Relaxed structures: Hf3TiRh2

In Hf3TiRh2, every Hf atom was replaced by Sc, V, Nb or Ta. Each began in the structure of Hf3TiRh2, and the atoms and the lattice relaxed within its symmetry.

Hf3TiRh2 (P4mm), relaxed in LDA (VASP):
{"group": "P4mm", "cell": {"a": 3.157, "c": 10.138}, "sites": [["Hf", "1a", 0, 0, 0.3081], ["Hf", "1a", 0, 0, 0.987], ["Hf", "1b", 0.5, 0.5, 0.5033], ["Rh", "1a", 0, 0, 0.6654], ["Rh", "1b", 0.5, 0.5, 0.1457], ["Ti", "1b", 0.5, 0.5, 0.8105]]}

Hf3TiRh2 (P4mm), relaxed in r2SCAN+SOC (our DFT code):
{"group": "P4mm", "cell": {"a": 3.195, "c": 10.409}, "sites": [["Hf", "1a", 0, 0, 0.308], ["Hf", "1a", 0, 0, 0.9875], ["Hf", "1b", 0.5, 0.5, 0.5032], ["Rh", "1a", 0, 0, 0.6653], ["Rh", "1b", 0.5, 0.5, 0.1456], ["Ti", "1b", 0.5, 0.5, 0.8103]]}

Hf3TiRh2 (P4mm), relaxed in MS-B86bl (VASP):
{"group": "P4mm", "cell": {"a": 3.187, "c": 10.42}, "sites": [["Hf", "1a", 0, 0, 0.3081], ["Hf", "1a", 0, 0, 0.9883], ["Hf", "1b", 0.5, 0.5, 0.5026], ["Rh", "1a", 0, 0, 0.6644], ["Rh", "1b", 0.5, 0.5, 0.1463], ["Ti", "1b", 0.5, 0.5, 0.8102]]}

Hf3TiRh2 (P4mm), relaxed in optB88-vdW (CP2K):
{"group": "P4mm", "cell": {"a": 3.212, "c": 10.419}, "sites": [["Hf", "1a", 0, 0, 0.3077], ["Hf", "1a", 0, 0, 0.9871], ["Hf", "1b", 0.5, 0.5, 0.5034], ["Rh", "1a", 0, 0, 0.6662], ["Rh", "1b", 0.5, 0.5, 0.1451], ["Ti", "1b", 0.5, 0.5, 0.8104]]}

Sc3TiRh2 (P4mm), relaxed in PBEsol (our DFT code):
{"group": "P4mm", "cell": {"a": 3.174, "c": 10.633}, "sites": [["Rh", "1a", 0, 0, 0.6722], ["Rh", "1b", 0.5, 0.5, 0.1437], ["Sc", "1a", 0, 0, 0.2859], ["Sc", "1a", 0, 0, 0.9885], ["Sc", "1b", 0.5, 0.5, 0.5222], ["Ti", "1b", 0.5, 0.5, 0.8073]]}

Sc3TiRh2 (P4mm), relaxed in LDA (VASP):
{"group": "P4mm", "cell": {"a": 3.147, "c": 10.44}, "sites": [["Rh", "1a", 0, 0, 0.6717], ["Rh", "1b", 0.5, 0.5, 0.1439], ["Sc", "1a", 0, 0, 0.2873], ["Sc", "1a", 0, 0, 0.988], ["Sc", "1b", 0.5, 0.5, 0.5209], ["Ti", "1b", 0.5, 0.5, 0.8081]]}

Sc3TiRh2 (P4mm), relaxed in r2SCAN+SOC (our DFT code):
{"group": "P4mm", "cell": {"a": 3.176, "c": 11.005}, "sites": [["Rh", "1a", 0, 0, 0.6725], ["Rh", "1b", 0.5, 0.5, 0.1429], ["Sc", "1a", 0, 0, 0.2822], ["Sc", "1a", 0, 0, 0.9891], ["Sc", "1b", 0.5, 0.5, 0.5255], ["Ti", "1b", 0.5, 0.5, 0.8076]]}

Sc3TiRh2 (P4mm), relaxed in MS-B86bl (VASP):
{"group": "P4mm", "cell": {"a": 3.15, "c": 11.523}, "sites": [["Rh", "1a", 0, 0, 0.6774], ["Rh", "1b", 0.5, 0.5, 0.1386], ["Sc", "1a", 0, 0, 0.2779], ["Sc", "1a", 0, 0, 0.9893], ["Sc", "1b", 0.5, 0.5, 0.5298], ["Ti", "1b", 0.5, 0.5, 0.8069]]}

Sc3TiRh2 (P4mm), relaxed in optB88-vdW (CP2K):
{"group": "P4mm", "cell": {"a": 3.209, "c": 10.649}, "sites": [["Rh", "1a", 0, 0, 0.6692], ["Rh", "1b", 0.5, 0.5, 0.146], ["Sc", "1a", 0, 0, 0.2872], ["Sc", "1a", 0, 0, 0.9885], ["Sc", "1b", 0.5, 0.5, 0.5208], ["Ti", "1b", 0.5, 0.5, 0.8081]]}

V3TiRh2 (P4mm), relaxed in PBEsol (our DFT code):
{"group": "P4mm", "cell": {"a": 2.982, "c": 9.135}, "sites": [["Rh", "1a", 0, 0, 0.6496], ["Rh", "1b", 0.5, 0.5, 0.1548], ["Ti", "1b", 0.5, 0.5, 0.8195], ["V", "1a", 0, 0, 0.331], ["V", "1a", 0, 0, 0.9927], ["V", "1b", 0.5, 0.5, 0.4724]]}

V3TiRh2 (P4mm), relaxed in LDA (VASP):
{"group": "P4mm", "cell": {"a": 2.959, "c": 9.046}, "sites": [["Rh", "1a", 0, 0, 0.6501], ["Rh", "1b", 0.5, 0.5, 0.1544], ["Ti", "1b", 0.5, 0.5, 0.8198], ["V", "1a", 0, 0, 0.332], ["V", "1a", 0, 0, 0.9921], ["V", "1b", 0.5, 0.5, 0.4715]]}

V3TiRh2 (P4mm), relaxed in r2SCAN+SOC (our DFT code):
{"group": "P4mm", "cell": {"a": 2.995, "c": 9.236}, "sites": [["Rh", "1a", 0, 0, 0.6492], ["Rh", "1b", 0.5, 0.5, 0.1548], ["Ti", "1b", 0.5, 0.5, 0.8191], ["V", "1a", 0, 0, 0.3304], ["V", "1a", 0, 0, 0.9934], ["V", "1b", 0.5, 0.5, 0.4729]]}

V3TiRh2 (P4mm), relaxed in MS-B86bl (VASP):
{"group": "P4mm", "cell": {"a": 3.011, "c": 9.216}, "sites": [["Rh", "1a", 0, 0, 0.6483], ["Rh", "1b", 0.5, 0.5, 0.1557], ["Ti", "1b", 0.5, 0.5, 0.8196], ["V", "1a", 0, 0, 0.3273], ["V", "1a", 0, 0, 0.9947], ["V", "1b", 0.5, 0.5, 0.4743]]}

V3TiRh2 (P4mm), relaxed in optB88-vdW (CP2K):
{"group": "P4mm", "cell": {"a": 3.018, "c": 9.247}, "sites": [["Rh", "1a", 0, 0, 0.6507], ["Rh", "1b", 0.5, 0.5, 0.154], ["Ti", "1b", 0.5, 0.5, 0.8194], ["V", "1a", 0, 0, 0.3319], ["V", "1a", 0, 0, 0.9924], ["V", "1b", 0.5, 0.5, 0.4716]]}

Nb3TiRh2 (P4mm), relaxed in PBEsol (our DFT code):
{"group": "P4mm", "cell": {"a": 2.882, "c": 11.566}, "sites": [["Nb", "1a", 0, 0, 0.3067], ["Nb", "1a", 0, 0, 0.983], ["Nb", "1b", 0.5, 0.5, 0.5042], ["Rh", "1a", 0, 0, 0.6747], ["Rh", "1b", 0.5, 0.5, 0.1423], ["Ti", "1b", 0.5, 0.5, 0.809]]}

Nb3TiRh2 (P4mm), relaxed in LDA (VASP):
{"group": "P4mm", "cell": {"a": 2.86, "c": 11.493}, "sites": [["Nb", "1a", 0, 0, 0.3067], ["Nb", "1a", 0, 0, 0.9824], ["Nb", "1b", 0.5, 0.5, 0.5045], ["Rh", "1a", 0, 0, 0.6753], ["Rh", "1b", 0.5, 0.5, 0.1419], ["Ti", "1b", 0.5, 0.5, 0.8091]]}

Nb3TiRh2 (P4mm), relaxed in r2SCAN+SOC (our DFT code):
{"group": "P4mm", "cell": {"a": 2.907, "c": 11.632}, "sites": [["Nb", "1a", 0, 0, 0.3059], ["Nb", "1a", 0, 0, 0.9832], ["Nb", "1b", 0.5, 0.5, 0.5045], ["Rh", "1a", 0, 0, 0.6757], ["Rh", "1b", 0.5, 0.5, 0.1419], ["Ti", "1b", 0.5, 0.5, 0.8087]]}

Nb3TiRh2 (P4mm), relaxed in MS-B86bl (VASP):
{"group": "P4mm", "cell": {"a": 2.893, "c": 11.703}, "sites": [["Nb", "1a", 0, 0, 0.3061], ["Nb", "1a", 0, 0, 0.9849], ["Nb", "1b", 0.5, 0.5, 0.5039], ["Rh", "1a", 0, 0, 0.6727], ["Rh", "1b", 0.5, 0.5, 0.1432], ["Ti", "1b", 0.5, 0.5, 0.8089]]}

Nb3TiRh2 (P4mm), relaxed in optB88-vdW (CP2K):
{"group": "P4mm", "cell": {"a": 2.924, "c": 11.699}, "sites": [["Nb", "1a", 0, 0, 0.307], ["Nb", "1a", 0, 0, 0.9816], ["Nb", "1b", 0.5, 0.5, 0.504], ["Rh", "1a", 0, 0, 0.677], ["Rh", "1b", 0.5, 0.5, 0.1413], ["Ti", "1b", 0.5, 0.5, 0.809]]}

Ta3TiRh2 (P4mm), unstable to distortion according to a learned potential, relaxed in PBEsol (our DFT code):
{"group": "P4mm", "cell": {"a": 3.176, "c": 9.543}, "sites": [["Rh", "1a", 0, 0, 0.6552], ["Rh", "1b", 0.5, 0.5, 0.1524], ["Ta", "1a", 0, 0, 0.3157], ["Ta", "1a", 0, 0, 0.9862], ["Ta", "1b", 0.5, 0.5, 0.4945], ["Ti", "1b", 0.5, 0.5, 0.8159]]}

Ta3TiRh2 (P4mm), unstable to distortion according to a learned potential, relaxed in LDA (VASP):
{"group": "P4mm", "cell": {"a": 3.161, "c": 9.443}, "sites": [["Rh", "1a", 0, 0, 0.6563], ["Rh", "1b", 0.5, 0.5, 0.1517], ["Ta", "1a", 0, 0, 0.3157], ["Ta", "1a", 0, 0, 0.9855], ["Ta", "1b", 0.5, 0.5, 0.4946], ["Ti", "1b", 0.5, 0.5, 0.8161]]}

Ta3TiRh2 (P4mm), unstable to distortion according to a learned potential, relaxed in r2SCAN+SOC (our DFT code):
{"group": "P4mm", "cell": {"a": 3.181, "c": 9.675}, "sites": [["Rh", "1a", 0, 0, 0.6543], ["Rh", "1b", 0.5, 0.5, 0.1529], ["Ta", "1a", 0, 0, 0.3157], ["Ta", "1a", 0, 0, 0.9867], ["Ta", "1b", 0.5, 0.5, 0.4947], ["Ti", "1b", 0.5, 0.5, 0.8156]]}

Ta3TiRh2 (P4mm), unstable to distortion according to a learned potential, relaxed in MS-B86bl (VASP):
{"group": "P4mm", "cell": {"a": 3.185, "c": 9.621}, "sites": [["Rh", "1a", 0, 0, 0.6538], ["Rh", "1b", 0.5, 0.5, 0.1535], ["Ta", "1a", 0, 0, 0.3164], ["Ta", "1a", 0, 0, 0.9875], ["Ta", "1b", 0.5, 0.5, 0.4934], ["Ti", "1b", 0.5, 0.5, 0.8153]]}

Ta3TiRh2 (P4mm), unstable to distortion according to a learned potential, relaxed in HSE06 (our DFT code):
{"group": "P4mm", "cell": {"a": 3.155, "c": 9.809}, "sites": [["Rh", "1a", 0, 0, 0.6535], ["Rh", "1b", 0.5, 0.5, 0.1548], ["Ta", "1a", 0, 0, 0.3159], ["Ta", "1a", 0, 0, 0.986], ["Ta", "1b", 0.5, 0.5, 0.4955], ["Ti", "1b", 0.5, 0.5, 0.8143]]}

Ta3TiRh2 (P4mm), unstable to distortion according to a learned potential, relaxed in optB88-vdW (CP2K):
{"group": "P4mm", "cell": {"a": 3.209, "c": 9.637}, "sites": [["Rh", "1a", 0, 0, 0.6553], ["Rh", "1b", 0.5, 0.5, 0.1524], ["Ta", "1a", 0, 0, 0.3162], ["Ta", "1a", 0, 0, 0.9857], ["Ta", "1b", 0.5, 0.5, 0.4941], ["Ti", "1b", 0.5, 0.5, 0.8162]]}

Nb3TiRh2 (P4mm), held on the lattice of Hf3TiRh2, relaxed in r2SCAN (our DFT code):
{"group": "P4mm", "cell": {"a": 3.197, "c": 10.42}, "sites": [["Nb", "1a", 0, 0, 0.3137], ["Nb", "1a", 0, 0, 0.9856], ["Nb", "1b", 0.5, 0.5, 0.4936], ["Rh", "1a", 0, 0, 0.6534], ["Rh", "1b", 0.5, 0.5, 0.1677], ["Ti", "1b", 0.5, 0.5, 0.8059]]}

Nb3TiRh2 (P4mm), held on the lattice of Hf3TiRh2, relaxed in PBEsol (our DFT code):
{"group": "P4mm", "cell": {"a": 3.183, "c": 10.278}, "sites": [["Nb", "1a", 0, 0, 0.3138], ["Nb", "1a", 0, 0, 0.987], ["Nb", "1b", 0.5, 0.5, 0.4945], ["Rh", "1a", 0, 0, 0.6543], ["Rh", "1b", 0.5, 0.5, 0.1618], ["Ti", "1b", 0.5, 0.5, 0.8086]]}

Nb3TiRh2 (P4mm), held on the lattice of Hf3TiRh2, relaxed in LDA (VASP):
{"group": "P4mm", "cell": {"a": 3.157, "c": 10.138}, "sites": [["Nb", "1a", 0, 0, 0.3136], ["Nb", "1a", 0, 0, 0.9868], ["Nb", "1b", 0.5, 0.5, 0.4959], ["Rh", "1a", 0, 0, 0.6569], ["Rh", "1b", 0.5, 0.5, 0.1562], ["Ti", "1b", 0.5, 0.5, 0.8105]]}

Nb3TiRh2 (P4mm), held on the lattice of Hf3TiRh2, relaxed in r2SCAN+SOC (our DFT code):
{"group": "P4mm", "cell": {"a": 3.194, "c": 10.41}, "sites": [["Nb", "1a", 0, 0, 0.3137], ["Nb", "1a", 0, 0, 0.9857], ["Nb", "1b", 0.5, 0.5, 0.4936], ["Rh", "1a", 0, 0, 0.6536], ["Rh", "1b", 0.5, 0.5, 0.167], ["Ti", "1b", 0.5, 0.5, 0.8063]]}

Nb3TiRh2 (P4mm), held on the lattice of Hf3TiRh2, relaxed in MS-B86bl (VASP):
{"group": "P4mm", "cell": {"a": 3.187, "c": 10.419}, "sites": [["Nb", "1a", 0, 0, 0.3138], ["Nb", "1a", 0, 0, 0.9875], ["Nb", "1b", 0.5, 0.5, 0.4934], ["Rh", "1a", 0, 0, 0.6523], ["Rh", "1b", 0.5, 0.5, 0.1663], ["Ti", "1b", 0.5, 0.5, 0.8067]]}

Nb3TiRh2 (P4mm), held on the lattice of Hf3TiRh2, relaxed in optB88-vdW (CP2K):
{"group": "P4mm", "cell": {"a": 3.211, "c": 10.42}, "sites": [["Nb", "1a", 0, 0, 0.3134], ["Nb", "1a", 0, 0, 0.9851], ["Nb", "1b", 0.5, 0.5, 0.4931], ["Rh", "1a", 0, 0, 0.6596], ["Rh", "1b", 0.5, 0.5, 0.1605], ["Ti", "1b", 0.5, 0.5, 0.8083]]}
